Computed properties of Hg4SSe2Te (R3m)

Hg4SSe2Te was derived from Zn4SSe2Te (R3m; itself made from Zn2SeTe by substitution) by replacing Zn by Hg.

How was it computed?
r2SCAN: meta-GGA DFT (VASP), gave the structure
PBEsol: plane-wave DFT (VASP), relaxed for itself
PET-MAD-S 1.6: machine-learned potential, relaxed for itself

Computing times, on virtual CPUs of a shared AMD EPYC server
Method | k-points | One run
r2SCAN (VASP) | 7×7×7 | 3.6 min on 8 CPUs
PBEsol (VASP) | 7×7×7 | 2.6 min on 2 CPUs
HSE06 (VASP) | 4×4×4 | 14 min on 16 CPUs
PET-MAD-S 1.6 | n/a | under 1 s on 1 CPU
One run is the wall time to compute the 8-atom cell from scratch, at fixed geometry with those k-points, plus any analysis of its bands, orbitals and charges, which differs between methods. Semilocal runs correct the energies, forces and stresses of HSE06 (VASP) for a coarse k-mesh, and a single run's time leaves them out.

The formation energy's elemental references include the S8 molecule.

Where are the atoms?
data_Hg4SSe2Te
_symmetry_space_group_name_H-M 'R3m'
_symmetry_Int_Tables_number 160
_cell_length_a 4.401
_cell_length_b 4.401
_cell_length_c 43.19
_cell_angle_alpha 90
_cell_angle_beta 90
_cell_angle_gamma 120
loop_
_atom_site_label
_atom_site_fract_x
_atom_site_fract_y
_atom_site_fract_z
S1 0 0 0.1869
Hg1 0 0 0.5038
Hg2 0 0 0.2465
Hg3 0 0 0.9951
Hg4 0 0 0.7541
Se1 0 0 0.4414
Se2 0 0 0.9337
Te1 0 0 0.6885

What does the calculation predict?
Formation energy (eV/atom): r2SCAN gives −0.196, PBEsol gives −0.159, PET-MAD-S 1.6 gives −0.218
Volume per atom (Å³): r2SCAN gives 30.19, PBEsol gives 29.45, PET-MAD-S 1.6 gives 30.22
Bulk modulus (GPa): PET-MAD-S 1.6 gives 45

It has no band gap in r2SCAN. It has none in HSE06 either. mBJ in the program VASP has no result, as it failed a test of convergence.

What is known of its stability?
At 0 K, PET-MAD-S 1.6 finds no imaginary vibration in a supercell of 32 atoms.